Computed properties of TlTeS (P1)

The starting structure is a calculated one from the Alexandria database (agm003599887).

The geometry is from r2SCAN (our DFT code, 500 eV cutoff). Values from the hybrid HSE06 (VASP), PBEsol (our DFT code) and r2SCAN+SOC (our DFT code) follow a separate relaxation.

Computing times, on virtual CPUs of a shared AMD EPYC server
Method | k-points | One run
r2SCAN (our DFT code) | 6×4×4 | 1.7 min on 1 CPU
PBEsol (our DFT code) | 6×4×4 | 53 s on 1 CPU
r2SCAN+SOC (our DFT code) | 6×4×4 | 2.1 min on 2 CPUs
MS1 (VASP) | 6×4×4 | not given
DD-r2SCANH (VASP) | 3×2×2 | not given
HSE06 (VASP) | 4×3×3 | not given
One run is the wall time to compute the 6-atom cell from scratch, at fixed geometry with those k-points, plus any analysis of its bands, orbitals and charges, which differs between methods. One run of DD-r2SCANH (VASP) leaves out the run for its permittivity. Semilocal runs correct the energies, forces and stresses of HSE06 (VASP) for a coarse k-mesh, and a single run's time leaves them out.

The formation energy's elemental references include the S8 molecule. The HSE06 k-mesh is coarse, which can put its gap about 0.05 eV off.

{"space_group": "P1 (No. 1)", "abc_angstrom": [4.593, 6.871, 7.008], "angles": [111.36, 106.43, 96.57], "sites": [["S", "1a", 0.9246, 0.4225, 0.0262], ["S", "1a", 0.2787, 0.9666, 0.6409], ["Te", "1a", 0.6712, 0.3481, 0.3923], ["Te", "1a", 0.451, 0.3393, 0.726], ["Tl", "1a", 0.9894, 0.9928, 0.99], ["Tl", "1a", 0.6006, 0.7851, 0.297]]}

At 0 K, r2SCAN finds no imaginary vibration at the zone centre.

Property | r2SCAN | HSE06 | PBEsol | r2SCAN+SOC
Band gap (eV) | 1.14 | 1.66 | 0.39 | 1.02
Formation energy (eV/atom) | −0.240 | −0.182 | −0.153 | −0.193
Volume per atom (Å³) | 31.93 | 32.80 | 28.72 | 31.67
Bulk modulus (GPa) | n/a | n/a | 19 | n/a
Harmonic-mean electron mass (m_e) | 0.302 | n/a | 0.191 | 0.306
Harmonic-mean hole mass (m_e) | 0.39 | 0.40 | 0.16 | 0.33
Shear modulus (GPa) | n/a | n/a | 12 | n/a

In r2SCAN the valence edge is mainly S p and Te p. Local-orbital LDA in the program SIESTA has no result, as its relaxation didn't settle in 14 steps.